Relaxed structures: Sr4Al5Ga

In Sr4Al5Ga, every Ga atom was replaced by Si, Zn, Cd or Sn. Each began in the structure of Sr4Al5Ga, and the atoms and the lattice relaxed within its symmetry.

Sr4Al5Si (Amm2), relaxed in PBEsol (doubtful: two programs disagree under PBEsol):
{"group": "Amm2", "cell": {"a": 4.43, "b": 4.591, "c": 27.681}, "sites": [["Al", "2a", 0, 0, 0.3355], ["Al", "2a", 0, 0, 0.6133], ["Al", "2b", 0.5, 0, 0.3856], ["Al", "2b", 0.5, 0, 0.4786], ["Al", "2b", 0.5, 0, 0.6631], ["Si", "2a", 0, 0, 0.5237], ["Sr", "2a", 0, 0, 0.2022], ["Sr", "2a", 0, 0, 0.9342], ["Sr", "2b", 0.5, 0, 0.0672], ["Sr", "2b", 0.5, 0, 0.7967]]}

Sr4Al5Si (Amm2), relaxed in HSE06:
{"group": "Amm2", "cell": {"a": 4.424, "b": 4.768, "c": 27.787}, "sites": [["Al", "2a", 0, 0, 0.3363], ["Al", "2a", 0, 0, 0.6133], ["Al", "2b", 0.5, 0, 0.3857], ["Al", "2b", 0.5, 0, 0.4781], ["Al", "2b", 0.5, 0, 0.6626], ["Si", "2a", 0, 0, 0.524], ["Sr", "2a", 0, 0, 0.2016], ["Sr", "2a", 0, 0, 0.9334], ["Sr", "2b", 0.5, 0, 0.0672], ["Sr", "2b", 0.5, 0, 0.7979]]}

Sr4Al5Zn (Amm2), unstable to distortion according to a learned potential, relaxed in PBEsol (doubtful: it relaxed to a cell whose proportions differ from the given one's by over 8%):
{"group": "Amm2", "cell": {"a": 4.586, "b": 4.228, "c": 28.652}, "sites": [["Al", "2a", 0, 0, 0.386], ["Al", "2a", 0, 0, 0.6641], ["Al", "2b", 0.5, 0, 0.3358], ["Al", "2b", 0.5, 0, 0.5219], ["Al", "2b", 0.5, 0, 0.6149], ["Sr", "2a", 0, 0, 0.0685], ["Sr", "2a", 0, 0, 0.7952], ["Sr", "2b", 0.5, 0, 0.2054], ["Sr", "2b", 0.5, 0, 0.9311], ["Zn", "2a", 0, 0, 0.4769]]}

Sr4Al5Zn (Amm2), unstable to distortion according to a learned potential, relaxed in HSE06:
{"group": "Amm2", "cell": {"a": 4.6, "b": 4.391, "c": 28.922}, "sites": [["Al", "2a", 0, 0, 0.3856], ["Al", "2a", 0, 0, 0.6639], ["Al", "2b", 0.5, 0, 0.3358], ["Al", "2b", 0.5, 0, 0.5229], ["Al", "2b", 0.5, 0, 0.6148], ["Sr", "2a", 0, 0, 0.069], ["Sr", "2a", 0, 0, 0.796], ["Sr", "2b", 0.5, 0, 0.2044], ["Sr", "2b", 0.5, 0, 0.931], ["Zn", "2a", 0, 0, 0.4767]]}

Sr4Al5Cd (Amm2), unstable to distortion according to a learned potential, relaxed in PBEsol:
{"group": "Amm2", "cell": {"a": 4.642, "b": 4.211, "c": 29.096}, "sites": [["Al", "2a", 0, 0, 0.3822], ["Al", "2a", 0, 0, 0.6653], ["Al", "2b", 0.5, 0, 0.3339], ["Al", "2b", 0.5, 0, 0.5253], ["Al", "2b", 0.5, 0, 0.6167], ["Cd", "2a", 0, 0, 0.4766], ["Sr", "2a", 0, 0, 0.0718], ["Sr", "2a", 0, 0, 0.7935], ["Sr", "2b", 0.5, 0, 0.2058], ["Sr", "2b", 0.5, 0, 0.9289]]}

Sr4Al5Cd (Amm2), unstable to distortion according to a learned potential, relaxed in HSE06:
{"group": "Amm2", "cell": {"a": 4.65, "b": 4.383, "c": 29.328}, "sites": [["Al", "2a", 0, 0, 0.3337], ["Al", "2a", 0, 0, 0.5264], ["Al", "2a", 0, 0, 0.6166], ["Al", "2b", 0.5, 0, 0.3821], ["Al", "2b", 0.5, 0, 0.6652], ["Cd", "2b", 0.5, 0, 0.4764], ["Sr", "2a", 0, 0, 0.2046], ["Sr", "2a", 0, 0, 0.9285], ["Sr", "2b", 0.5, 0, 0.0722], ["Sr", "2b", 0.5, 0, 0.7944]]}

Sr4Al5Sn (Amm2), relaxed in PBEsol:
{"group": "Amm2", "cell": {"a": 4.515, "b": 4.639, "c": 28.208}, "sites": [["Al", "2a", 0, 0, 0.3822], ["Al", "2a", 0, 0, 0.473], ["Al", "2a", 0, 0, 0.6666], ["Al", "2b", 0.5, 0, 0.3338], ["Al", "2b", 0.5, 0, 0.6196], ["Sn", "2b", 0.5, 0, 0.5242], ["Sr", "2a", 0, 0, 0.0705], ["Sr", "2a", 0, 0, 0.7964], ["Sr", "2b", 0.5, 0, 0.2047], ["Sr", "2b", 0.5, 0, 0.929]]}

Sr4Al5Sn (Amm2), relaxed in HSE06:
{"group": "Amm2", "cell": {"a": 4.522, "b": 4.809, "c": 28.303}, "sites": [["Al", "2a", 0, 0, 0.3346], ["Al", "2a", 0, 0, 0.6195], ["Al", "2b", 0.5, 0, 0.3825], ["Al", "2b", 0.5, 0, 0.4728], ["Al", "2b", 0.5, 0, 0.6658], ["Sn", "2a", 0, 0, 0.5241], ["Sr", "2a", 0, 0, 0.2039], ["Sr", "2a", 0, 0, 0.9288], ["Sr", "2b", 0.5, 0, 0.0704], ["Sr", "2b", 0.5, 0, 0.7975]]}

Sr4Al5Sn (Amm2), held on the lattice of Sr4Al5Ga, relaxed in r2SCAN:
{"group": "Amm2", "cell": {"a": 4.454, "b": 4.877, "c": 27.643}, "sites": [["Al", "2a", 0, 0, 0.3327], ["Al", "2a", 0, 0, 0.621], ["Al", "2b", 0.5, 0, 0.381], ["Al", "2b", 0.5, 0, 0.4725], ["Al", "2b", 0.5, 0, 0.6678], ["Sn", "2a", 0, 0, 0.5244], ["Sr", "2a", 0, 0, 0.2043], ["Sr", "2a", 0, 0, 0.9282], ["Sr", "2b", 0.5, 0, 0.0712], ["Sr", "2b", 0.5, 0, 0.7968]]}

Sr4Al5Sn (Amm2), held on the lattice of Sr4Al5Ga, relaxed in PBEsol:
{"group": "Amm2", "cell": {"a": 4.427, "b": 4.762, "c": 27.492}, "sites": [["Al", "2a", 0, 0, 0.3321], ["Al", "2a", 0, 0, 0.6209], ["Al", "2b", 0.5, 0, 0.3809], ["Al", "2b", 0.5, 0, 0.4724], ["Al", "2b", 0.5, 0, 0.6685], ["Sn", "2a", 0, 0, 0.5246], ["Sr", "2a", 0, 0, 0.2048], ["Sr", "2a", 0, 0, 0.9281], ["Sr", "2b", 0.5, 0, 0.0713], ["Sr", "2b", 0.5, 0, 0.7963]]}

Sr4Al5Sn (Amm2), held on the lattice of Sr4Al5Ga, relaxed in HSE06:
{"group": "Amm2", "cell": {"a": 4.474, "b": 4.843, "c": 27.774}, "sites": [["Al", "2a", 0, 0, 0.3332], ["Al", "2a", 0, 0, 0.6205], ["Al", "2b", 0.5, 0, 0.3815], ["Al", "2b", 0.5, 0, 0.4726], ["Al", "2b", 0.5, 0, 0.6673], ["Sn", "2a", 0, 0, 0.5244], ["Sr", "2a", 0, 0, 0.2044], ["Sr", "2a", 0, 0, 0.9284], ["Sr", "2b", 0.5, 0, 0.0711], ["Sr", "2b", 0.5, 0, 0.7967]]}
